Relaxed structures: Mg3ZnO4

A uniaxial stress strained Mg3ZnO4 along [111]. Positive strain is tensile. The atoms and the rest of the lattice relaxed, so that the only stress is the imposed one.

Mg3ZnO4 (Pm-3m), relaxed in LDA+U (Quantum ESPRESSO):
{"group": "Pm-3m", "cell": {"a": 4.18}, "sites": [["Mg", "3c", 0, 0.5, 0.5], ["O", "1b", 0.5, 0.5, 0.5], ["O", "3d", 0, 0, 0.5], ["Zn", "1a", 0, 0, 0]]}

Mg3ZnO4 (Pm-3m), relaxed in RPBE (SIESTA):
{"group": "Pm-3m", "cell": {"a": 4.327}, "sites": [["Mg", "3c", 0, 0.5, 0.5], ["O", "1b", 0.5, 0.5, 0.5], ["O", "3d", 0, 0, 0.5], ["Zn", "1a", 0, 0, 0]]}

Mg3ZnO4 (Pm-3m), -1.2% uniaxial strain along [111], relaxed in PBEsol (VASP):
{"group": "R-3m", "cell": {"a": 5.994, "c": 7.235}, "sites": [["Mg", "9e", 0, 0.5, 0], ["O", "3b", 0, 0, 0.5], ["O", "9d", 0, 0.5, 0.5], ["Zn", "3a", 0, 0, 0]]}

Mg3ZnO4 (Pm-3m), -1.2% uniaxial strain along [111], relaxed in LDA+U (Quantum ESPRESSO):
{"group": "R-3m", "cell": {"a": 5.926, "c": 7.152}, "sites": [["Mg", "9e", 0, 0.5, 0], ["O", "3b", 0, 0, 0.5], ["O", "9d", 0, 0.5, 0.5], ["Zn", "3a", 0, 0, 0]]}

Mg3ZnO4 (Pm-3m), -1.2% uniaxial strain along [111], relaxed in RPBE (SIESTA):
{"group": "R-3m", "cell": {"a": 6.136, "c": 7.405}, "sites": [["Mg", "9e", 0, 0.5, 0], ["O", "3b", 0, 0, 0.5], ["O", "9d", 0, 0.5, 0.5], ["Zn", "3a", 0, 0, 0]]}

Mg3ZnO4 (Pm-3m), +1.2% uniaxial strain along [111], relaxed in PBEsol (VASP):
{"group": "R-3m", "cell": {"a": 5.966, "c": 7.411}, "sites": [["Mg", "9e", 0, 0.5, 0], ["O", "3b", 0, 0, 0.5], ["O", "9d", 0, 0.5, 0.5], ["Zn", "3a", 0, 0, 0]]}

Mg3ZnO4 (Pm-3m), +1.2% uniaxial strain along [111], relaxed in LDA+U (Quantum ESPRESSO):
{"group": "R-3m", "cell": {"a": 5.897, "c": 7.326}, "sites": [["Mg", "9e", 0, 0.5, 0], ["O", "3b", 0, 0, 0.5], ["O", "9d", 0, 0.5, 0.5], ["Zn", "3a", 0, 0, 0]]}

Mg3ZnO4 (Pm-3m), +1.2% uniaxial strain along [111], relaxed in RPBE (SIESTA):
{"group": "R-3m", "cell": {"a": 6.108, "c": 7.584}, "sites": [["Mg", "9e", 0, 0.5, 0], ["O", "3b", 0, 0, 0.5], ["O", "9d", 0, 0.5, 0.5], ["Zn", "3a", 0, 0, 0]]}

Mg3ZnO4 (Pm-3m), +2.4% uniaxial strain along [111], relaxed in PBEsol (VASP):
{"group": "R-3m", "cell": {"a": 5.954, "c": 7.499}, "sites": [["Mg", "9e", 0, 0.5, 0], ["O", "3b", 0, 0, 0.5], ["O", "9d", 0, 0.5, 0.5], ["Zn", "3a", 0, 0, 0]]}

Mg3ZnO4 (Pm-3m), +2.4% uniaxial strain along [111], relaxed in LDA+U (Quantum ESPRESSO):
{"group": "R-3m", "cell": {"a": 5.884, "c": 7.413}, "sites": [["Mg", "9e", 0, 0.5, 0], ["O", "3b", 0, 0, 0.5], ["O", "9d", 0, 0.5, 0.5], ["Zn", "3a", 0, 0, 0]]}

Mg3ZnO4 (Pm-3m), +2.4% uniaxial strain along [111], relaxed in RPBE (SIESTA):
{"group": "R-3m", "cell": {"a": 6.098, "c": 7.674}, "sites": [["Mg", "9e", 0, 0.5, 0], ["O", "3b", 0, 0, 0.5], ["O", "9d", 0, 0.5, 0.5], ["Zn", "3a", 0, 0, 0]]}

Mg3ZnO4 (Pm-3m), +2.4% uniaxial strain along [111], other dimensions held, relaxed in PBEsol (VASP):
{"group": "R-3m", "cell": {"a": 5.979, "c": 7.499}, "sites": [["Mg", "9e", 0, 0.5, 0], ["O", "3b", 0, 0, 0.5], ["O", "9d", 0, 0.5, 0.5], ["Zn", "3a", 0, 0, 0]]}

Mg3ZnO4 (Pm-3m), +2.4% uniaxial strain along [111], other dimensions held, relaxed in LDA+U (Quantum ESPRESSO):
{"group": "R-3m", "cell": {"a": 5.911, "c": 7.413}, "sites": [["Mg", "9e", 0, 0.5, 0], ["O", "3b", 0, 0, 0.5], ["O", "9d", 0, 0.5, 0.5], ["Zn", "3a", 0, 0, 0]]}

Mg3ZnO4 (Pm-3m), +2.4% uniaxial strain along [111], other dimensions held, relaxed in RPBE (SIESTA):
{"group": "R-3m", "cell": {"a": 6.119, "c": 7.674}, "sites": [["Mg", "9e", 0, 0.5, 0], ["O", "3b", 0, 0, 0.5], ["O", "9d", 0, 0.5, 0.5], ["Zn", "3a", 0, 0, 0]]}
